Relaxed structures: GeO2

The amount of N in GeO2 was varied, by putting it in place of one O atom in cells of 27 and 9 atoms. In each cell the atoms and the lattice relaxed.

N substituting for O in GeO2 (P3221), 5.56% N, spin-polarized, relaxed in PBEsol (GPAW):
27
Lattice="4.281 -2.5538 -5.7249 -4.2623 -2.5434 -5.7151 0.0004 5.0315 -5.691" pbc="T T T"
Ge 1.919 1.089 -13.348
O 0.338 1.729 -12.85
O -1.345 -1.273 -11.865
O 2.939 1.234 -11.902
Ge 0.018 -2.308 -11.416
O -2.899 1.255 -10.977
O 1.345 -1.238 -10.944
O -0.289 -3.357 -10.017
O -0.318 1.742 -9.979
Ge 2.382 -1.406 -9.516
Ge -1.905 1.11 -9.508
O -1.634 -0.559 -8.997
O 2.671 1.924 -8.986
O 1.666 -0.587 -8.115
O -2.639 1.977 -8.145
Ge -2.366 -1.412 -7.616
Ge 1.922 1.089 -7.609
O -3.918 -0.69 -7.154
O 0.33 1.696 -7.125
O -1.329 -1.253 -6.178
Ge 0.02 -2.303 -5.722
Ge 0.016 2.748 -5.731
O 1.373 -1.264 -5.254
O -0.318 1.774 -4.28
Ge 2.384 -1.427 -3.794
O -1.624 -0.53 -3.298
N 1.508 -0.615 -2.376

N substituting for O in GeO2 (P3221), 16.7% N, spin-polarized, relaxed in PBEsol (GPAW):
9
Lattice="4.1726 2.5962 0.0024 -4.1644 2.5856 0.0576 -0.0353 0.0675 5.6881" pbc="T T T"
O 1.37 3.895 0.46
O -0.235 1.799 1.437
Ge -1.832 1.203 1.952
O 2.658 2.133 2.486
N -2.731 2.062 3.325
Ge 1.807 1.22 3.759
O 0.244 1.938 4.233
O -1.414 3.912 5.326
Ge -0.01 2.902 5.703
